Relaxed structures: Sc2Co2Al

In Sc2Co2Al, every Co atom was replaced by Fe, Cu, Ir or Pt. Each began in the structure of Sc2Co2Al, and the atoms and the lattice relaxed within its symmetry.

Sc2Co2Al (Immm), relaxed in vdW-DF-cx (VASP):
{"group": "Immm", "cell": {"a": 3.928, "b": 5.206, "c": 7.545}, "sites": [["Al", "2b", 0, 0.5, 0.5], ["Co", "4g", 0, 0.2775, 0], ["Sc", "4i", 0, 0, 0.2944]]}

Sc2Co2Al (Immm), relaxed in OFR2 (VASP):
{"group": "Immm", "cell": {"a": 3.915, "b": 5.192, "c": 7.604}, "sites": [["Al", "2b", 0, 0.5, 0.5], ["Co", "4g", 0, 0.2791, 0], ["Sc", "4i", 0, 0, 0.2942]]}

Sc2Co2Al (Immm), relaxed in HSE06 (our DFT code):
{"group": "Immm", "cell": {"a": 3.862, "b": 5.333, "c": 7.535}, "sites": [["Al", "2b", 0, 0.5, 0.5], ["Co", "4g", 0, 0.2649, 0], ["Sc", "4i", 0, 0, 0.2978]]}

Sc2Co2Al (Immm), relaxed in LDA (SIESTA):
{"group": "Immm", "cell": {"a": 3.88, "b": 5.136, "c": 7.443}, "sites": [["Al", "2b", 0, 0.5, 0.5], ["Co", "4g", 0, 0.2766, 0], ["Sc", "4i", 0, 0, 0.2948]]}

Sc2Fe2Al (Immm), spin-polarized, relaxed in HSE06 (our DFT code) (doubtful):
{"group": "Immm", "cell": {"a": 4.254, "b": 5.106, "c": 8.331}, "sites": [["Al", "2b", 0, 0.5, 0.5], ["Fe", "4g", 0, 0.2618, 0], ["Sc", "4i", 0, 0, 0.3028]]}

Sc2Cu2Al (Immm), relaxed in PBEsol (our DFT code):
{"group": "Immm", "cell": {"a": 4.084, "b": 5.253, "c": 7.806}, "sites": [["Al", "2b", 0, 0.5, 0.5], ["Cu", "4g", 0, 0.2719, 0], ["Sc", "4i", 0, 0, 0.298]]}

Sc2Cu2Al (Immm), relaxed in HSE06 (our DFT code):
{"group": "Immm", "cell": {"a": 4.175, "b": 5.235, "c": 7.984}, "sites": [["Al", "2b", 0, 0.5, 0.5], ["Cu", "4g", 0, 0.2693, 0], ["Sc", "4i", 0, 0, 0.2979]]}

Sc2Ir2Al (Immm), relaxed in PBEsol (our DFT code):
{"group": "Immm", "cell": {"a": 4.032, "b": 5.595, "c": 7.706}, "sites": [["Al", "2b", 0, 0.5, 0.5], ["Ir", "4g", 0, 0.2638, 0], ["Sc", "4i", 0, 0, 0.3001]]}

Sc2Ir2Al (Immm), relaxed in HSE06 (our DFT code):
{"group": "Immm", "cell": {"a": 4.031, "b": 5.634, "c": 7.762}, "sites": [["Al", "2b", 0, 0.5, 0.5], ["Ir", "4g", 0, 0.2617, 0], ["Sc", "4i", 0, 0, 0.3005]]}

Sc2Pt2Al (Immm), relaxed in PBEsol (our DFT code):
{"group": "Immm", "cell": {"a": 4.218, "b": 5.458, "c": 7.769}, "sites": [["Al", "2b", 0, 0.5, 0.5], ["Pt", "4g", 0, 0.2606, 0], ["Sc", "4i", 0, 0, 0.3021]]}

Sc2Pt2Al (Immm), relaxed in vdW-DF-cx (VASP):
{"group": "Immm", "cell": {"a": 4.228, "b": 5.48, "c": 7.76}, "sites": [["Al", "2b", 0, 0.5, 0.5], ["Pt", "4g", 0, 0.261, 0], ["Sc", "4i", 0, 0, 0.3022]]}

Sc2Pt2Al (Immm), relaxed in OFR2 (VASP):
{"group": "Immm", "cell": {"a": 4.206, "b": 5.468, "c": 7.82}, "sites": [["Al", "2b", 0, 0.5, 0.5], ["Pt", "4g", 0, 0.2609, 0], ["Sc", "4i", 0, 0, 0.3016]]}

Sc2Pt2Al (Immm), relaxed in HSE06 (our DFT code):
{"group": "Immm", "cell": {"a": 4.261, "b": 5.478, "c": 7.794}, "sites": [["Al", "2b", 0, 0.5, 0.5], ["Pt", "4g", 0, 0.2598, 0], ["Sc", "4i", 0, 0, 0.3029]]}

Sc2Pt2Al (Immm), relaxed in LDA (SIESTA):
{"group": "Immm", "cell": {"a": 4.194, "b": 5.424, "c": 7.658}, "sites": [["Al", "2b", 0, 0.5, 0.5], ["Pt", "4g", 0, 0.2609, 0], ["Sc", "4i", 0, 0, 0.3024]]}

Sc2Pt2Al (Immm), held on the lattice of Sc2Co2Al, relaxed in r2SCAN (our DFT code):
{"group": "Immm", "cell": {"a": 3.935, "b": 5.22, "c": 7.628}, "sites": [["Al", "2b", 0, 0.5, 0.5], ["Pt", "4g", 0, 0.2607, 0], ["Sc", "4i", 0, 0, 0.3014]]}

Sc2Pt2Al (Immm), held on the lattice of Sc2Co2Al, relaxed in PBEsol (our DFT code):
{"group": "Immm", "cell": {"a": 3.924, "b": 5.186, "c": 7.546}, "sites": [["Al", "2b", 0, 0.5, 0.5], ["Pt", "4g", 0, 0.2607, 0], ["Sc", "4i", 0, 0, 0.302]]}

Sc2Pt2Al (Immm), held on the lattice of Sc2Co2Al, relaxed in HSE06 (our DFT code):
{"group": "Immm", "cell": {"a": 3.863, "b": 5.332, "c": 7.535}, "sites": [["Al", "2b", 0, 0.5, 0.5], ["Pt", "4g", 0, 0.262, 0], ["Sc", "4i", 0, 0, 0.3009]]}
